Na4SiGeS6 (Cm)

Na4SiGeS6 was derived from Li2SiO3 (Cmc21) by replacing Li by Na, then replacing 50% of the Si by Ge in an ordered pattern, then replacing O by S.

How was it computed?
The DFT code relaxed the cell in PBE, with the DFT code's soft PAW datasets, plane waves to 420 eV, Gaussian smearing of 0.02 eV. That geometry also served for the hybrid PBEsol0. A copy was also relaxed with the machine-learned potential SevenNet-l3i5.

Computing times, on virtual CPUs of a shared Intel Xeon (Granite Rapids) server
Method | k-points | One run
PBE | 5×5×5 | 4.2 min on 1 CPU
r2SCAN | 5×5×5 | 2.9 min on 1 CPU
PBEsol0 | 3×3×3 | 15 min on 1 CPU
SevenNet-l3i5 | n/a | under 1 s on 1 CPU
One run is the wall time to compute the 12-atom cell from scratch, at fixed geometry with those k-points, plus any analysis of its bands, orbitals and charges, which differs between methods.

The PBEsol0 k-mesh misses a band edge, which was reached by a step of 0.14 eV along the PBE bands. The formation energy's elemental references include the S8 molecule. In PBE, the conduction edge lies off the points of symmetry and was only roughly located, which at times puts the electron mass 10% or more off.

Where are the atoms?
data_Na4SiGeS6
_symmetry_space_group_name_H-M 'Cm'
_symmetry_Int_Tables_number 8
_cell_length_a 7.786
_cell_length_b 13.139
_cell_length_c 5.908
_cell_angle_alpha 90
_cell_angle_beta 90.23
_cell_angle_gamma 90
loop_
_atom_site_label
_atom_site_fract_x
_atom_site_fract_y
_atom_site_fract_z
Na1 0.3441 0.1646 0.5408
Na2 0.1563 0.3385 0.0403
S1 0.1081 0 0.603
S2 0.2975 0.1424 0.0553
S3 0.8824 0 0.1189
S4 0.2074 0.3643 0.5583
Ge1 0.1595 0 0.9899
Si1 0.8394 0 0.4891

What does the calculation predict?
Property | Method and value
Band gap (eV) | PBE gives 2.31, PBEsol0 gives 4.07
Formation energy (eV/atom) | PBE gives −0.926, SevenNet-l3i5 gives −0.927
Volume per atom (Å³) | PBE gives 25.18, SevenNet-l3i5 gives 25.20
Bulk modulus (GPa) | SevenNet-l3i5 gives 25
Harmonic-mean electron mass (m_e) | PBE gives 1.481

In PBE the gap is indirect; the valence edge is mainly S p; the conduction edge is mainly S p and Ge s.

What is known of its stability?
At 0 K, SevenNet-l3i5 finds no imaginary vibration in a supercell of 24 atoms.